Computed properties of Mg2Cd2Zn2TeSe5 (Pm)

This crystal was derived from MgCdZnS3 (R3m; itself made from ZnS by substitution) by replacing S by Te, then replacing 83.3% of the Te by Se in an ordered pattern.

Our DFT code relaxed the cell in r2SCAN, with our DFT code's soft PAW datasets, plane waves to 500 eV, Gaussian smearing of 0.02 eV. That geometry also served for the hybrid HSE06 (VASP). A copy was also relaxed with PBEsol (our DFT code).

Computing times, on virtual CPUs of a shared Intel Xeon server
Method | k-points | One run
r2SCAN (our DFT code) | 6×4×2 | 5.1 min on 2 CPUs
PBEsol (our DFT code) | 6×4×2 | 3.8 min on 2 CPUs
r2SCAN-L (VASP) | 6×4×2 | not given
HSE06 (VASP) | 3×2×1 | not given
One run is the wall time to compute the 12-atom cell from scratch, at fixed geometry with those k-points, plus any analysis of its bands, orbitals and charges, which differs between methods.

Spin-orbit coupling is left out of the properties listed below, though the crystal holds Te.

Property | r2SCAN | HSE06 | PBEsol
Band gap (eV) | 1.36 | 1.85 | 0.77
Formation energy (eV/atom) | −0.923 | n/a | −0.719
Volume per atom (Å³) | 27.02 | n/a | 26.53
Bulk modulus (GPa) | n/a | n/a | 50
Harmonic-mean electron mass (m_e) | 0.143 | n/a | 0.102
Harmonic-mean hole mass (m_e) | 0.46 | n/a | 0.35

In r2SCAN the gap is direct in this ordered cell; the valence edge is mainly Te p and Se p.

At 0 K, r2SCAN finds no imaginary vibration at the zone centre. Its r2SCAN energy of mixing from MgCdZnTe3 and MgCdZnSe3 in the R3m structure is +33 meV/atom.

The crystal is monoclinic, Pm (No. 6), with a = 7.322 Å, b = 4.231 Å, c = 10.745 Å, β = 103.1°. Its sites are Mg 1b (0.959, 1/2, 0.3286), 1a (0.429, 0, 0.3392); Se 1a (0.079, 0, 0.2392), 1b (0.028, 1/2, 0.5746), 1a (0.527, 0, 0.5837), 1a (0.306, 0, 0.9256), 1b (0.813, 1/2, 0.9284); Te 1b (0.580, 1/2, 0.2402); Zn 1a (0.001, 0, 0.0019), 1b (0.496, 1/2, 0.9906); Cd 1a (0.221, 0, 0.6741), 1b (0.729, 1/2, 0.6739).